Relaxed structures: SrMoNiP2

One point defect at a time was put into SrMoNiP2: P vacancy; Sr vacancy; C interstitial. The perfect cell has 25 atoms. Its lattice was held, and the atoms relaxed.

A neutral P vacancy in SrMoNiP2 (I-4m2), 25-atom cell, relaxed in r2SCAN:
24
Lattice="5.8691 1.9564 -6.0712 -1.9564 5.8691 -6.0712 -1.9564 5.8691 6.0712" pbc="T T T"
Ni 3.96 5.889 -9.141
Mo 2.002 7.805 -9.067
Sr 1.956 5.869 -6.062
Sr 1.942 9.756 -6.064
Sr -1.939 5.899 -6.03
P 0.035 3.944 -4.307
P 3.878 7.794 -4.307
P 0 11.738 -4.341
P 3.925 3.913 -4.249
P -0.012 7.826 -4.249
Ni 1.972 3.818 -3.157
Ni 1.941 7.92 -3.157
Mo 0.28 5.87 -2.963
Mo 3.632 5.868 -2.963
Ni -1.956 7.825 -3.003
Mo -0.046 9.803 -2.996
P 1.959 1.958 -1.784
P -1.808 5.841 -1.815
P -2.105 9.81 -1.815
P 1.954 9.78 -1.784
Sr -0.018 3.883 0.042
Sr 0.014 7.852 0.007
Ni -0.047 5.849 3.001
Mo -1.956 7.825 3.013

A neutral P vacancy in SrMoNiP2 (I-4m2), 25-atom cell, relaxed in PBEsol:
24
Lattice="5.8434 1.9478 -5.9103 -1.9478 5.8434 -5.9103 -1.9478 5.8434 5.9103" pbc="T T T"
Ni 3.944 5.865 -8.898
Mo 1.993 7.768 -8.819
Sr 1.948 5.843 -5.907
Sr -1.932 5.876 -5.863
Sr 1.926 9.715 -5.906
P 0 11.687 -4.254
P 0.03 3.931 -4.226
P 3.91 3.899 -4.161
P -0.015 7.788 -4.161
P 3.865 7.755 -4.226
Ni 1.962 3.788 -3.083
Ni 1.934 7.899 -3.083
Mo 0.29 5.842 -2.876
Mo 3.605 5.845 -2.876
Ni -1.948 7.791 -2.913
Mo -0.045 9.762 -2.909
P 1.946 1.938 -1.705
P -1.796 5.816 -1.738
P 1.949 9.749 -1.705
P -2.099 9.767 -1.738
Sr -0.016 3.863 0.047
Sr 0.021 7.815 0.004
Ni -0.048 5.822 2.923
Mo -1.948 7.791 2.927

A neutral Sr vacancy in SrMoNiP2 (I-4m2), 25-atom cell, relaxed in r2SCAN:
{"group": "I-4", "cell": {"a": 8.749, "c": 12.142}, "sites": [["Mo", "2d", 0, 0.5, 0.75], ["Mo", "8g", 0.0973, 0.1978, 0.2475], ["Ni", "2c", 0, 0.5, 0.25], ["Ni", "8g", 0.101, 0.2014, 0.7476], ["P", "4e", 0, 0, 0.3542], ["P", "8g", 0.0996, 0.6992, 0.8535], ["P", "8g", 0.1036, 0.6971, 0.1471], ["Sr", "8g", 0.1204, 0.6926, 0.5004]]}

A neutral Sr vacancy in SrMoNiP2 (I-4m2), 25-atom cell, relaxed in PBEsol:
{"group": "I-4", "cell": {"a": 8.711, "c": 11.821}, "sites": [["Mo", "2d", 0, 0.5, 0.75], ["Mo", "8g", 0.0974, 0.198, 0.2472], ["Ni", "2c", 0, 0.5, 0.25], ["Ni", "8g", 0.1008, 0.2014, 0.7478], ["P", "4e", 0, 0, 0.3568], ["P", "8g", 0.0998, 0.6993, 0.8568], ["P", "8g", 0.1036, 0.6974, 0.1439], ["Sr", "8g", 0.115, 0.6944, 0.5002]]}

A neutral C interstitial in SrMoNiP2 (I-4m2), 25-atom cell, relaxed in r2SCAN:
{"group": "I-4", "cell": {"a": 8.749, "c": 12.142}, "sites": [["C", "2b", 0, 0, 0.5], ["Mo", "2d", 0, 0.5, 0.75], ["Mo", "8g", 0.0994, 0.1988, 0.2499], ["Ni", "2c", 0, 0.5, 0.25], ["Ni", "8g", 0.0993, 0.1989, 0.7493], ["P", "4e", 0, 0, 0.358], ["P", "8g", 0.0999, 0.6994, 0.8543], ["P", "8g", 0.1019, 0.7002, 0.1471], ["Sr", "2a", 0, 0, 0], ["Sr", "8g", 0.0996, 0.6993, 0.5003]]}

A neutral C interstitial in SrMoNiP2 (I-4m2), 25-atom cell, relaxed in PBEsol:
{"group": "I-4", "cell": {"a": 8.711, "c": 11.821}, "sites": [["C", "2b", 0, 0, 0.5], ["Mo", "2d", 0, 0.5, 0.75], ["Mo", "8g", 0.1001, 0.2008, 0.2474], ["Ni", "2c", 0, 0.5, 0.25], ["Ni", "8g", 0.0993, 0.1992, 0.7524], ["P", "4e", 0, 0, 0.3548], ["P", "8g", 0.101, 0.698, 0.8577], ["P", "8g", 0.1026, 0.6984, 0.1431], ["Sr", "2a", 0, 0, 0], ["Sr", "8g", 0.0991, 0.7006, 0.5004]]}
